Relaxed structures: Al3As2Sb

In Al3As2Sb, a fraction x of the As atoms was replaced by P. Every composition used one cell of 12 atoms with 4 of these sites, and the atoms and the lattice relaxed.

Al3AsPSb (C2221), relaxed in r2SCAN (VASP):
{"group": "C222_1", "cell": {"a": 5.775, "b": 17.314, "c": 5.773}, "sites": [["Al", "4a", 0.2417, 0, 0.5], ["Al", "8c", 0.2443, 0.1555, 0.9907], ["As", "4b", 0, 0.4215, 0.75], ["P", "4b", 0, 0.0767, 0.75], ["Sb", "4b", 0, 0.249, 0.25]]}

Al6AsP3Sb2 (C2), relaxed in PBEsol (VASP):
{"group": "C2", "cell": {"a": 5.735, "b": 17.182, "c": 5.735, "beta": 90.01}, "sites": [["Al", "4c", 0.2441, 0.4054, 0.7429], ["Al", "4c", 0.2459, 0.248, 0.2551], ["Al", "4c", 0.2499, 0.0966, 0.7531], ["As", "2a", 0, 0.827, 0], ["P", "2a", 0, 0.1731, 0], ["P", "2b", 0, 0.326, 0.5], ["P", "2b", 0, 0.6719, 0.5], ["Sb", "2a", 0, 0.5003, 0], ["Sb", "2b", 0, 0.0016, 0.5]]}
